Ni5Pd3 (I4/mmm)

Ni5Pd3 was modelled from Ni (Fm-3m) by replacing 37.5% of the Ni by Pd in an ordered pattern.

How was it computed?
Structure relaxed by PBE in the program Quantum ESPRESSO. Relaxed separately: the machine-learned potential MACE-MPA-0.

Computing times, on virtual CPUs of a shared server
Method | k-points | One run
PBE (Quantum ESPRESSO) | 9×9×9 | 4.6 min on 16 CPUs
MACE-MPA-0 | n/a | under 1 s on 1 CPU
One run is the wall time to compute the 8-atom cell from scratch, at fixed geometry with those k-points, plus any analysis of its bands, orbitals and charges, which differs between methods.

The density of states is a broadened average over interpolated bands, and can be 20% or more from the value at the Fermi level itself. Bulk Ni5Pd3 was computed with parallel spins. At its relaxed geometry under PBE, one antiparallel start ends about 70 meV per magnetic atom higher, and no other order was tried. The k-mesh alone can make changes of about 3% in the density of states, so its trend here is hardly resolved.

What does the calculation predict?
Property | PBE | MACE-MPA-0
Formation energy (eV/atom) | 0.043 | 0.051
Spin moment per atom (μB) | 0.59 | n/a
Volume per atom (Å³) | 12.72 | 12.72
Bulk modulus (GPa) | n/a | 186
Density of states at E_F (states/eV per atom) | 1.66 | n/a

It has no band gap in PBE, and the states at the Fermi level are mainly Ni d and Pd d. Local-orbital PBE in the program CP2K has no result, as it didn't converge within the allowed steps.

What is known of its stability?
At 0 K, MACE-MPA-0 finds no imaginary vibration in a supercell of 64 atoms. In PBE it is unstable against its elements.

Where are the atoms?
data_Ni5Pd3
_symmetry_space_group_name_H-M 'I4/mmm'
_symmetry_Int_Tables_number 139
_cell_length_a 5.298
_cell_length_b 5.298
_cell_length_c 7.251
_cell_angle_alpha 90
_cell_angle_beta 90
_cell_angle_gamma 90
loop_
_atom_site_label
_atom_site_fract_x
_atom_site_fract_y
_atom_site_fract_z
Pd1 0 0.5 0
Ni1 0.25 0.25 0.25
Pd2 0 0 0.5
Ni2 0 0 0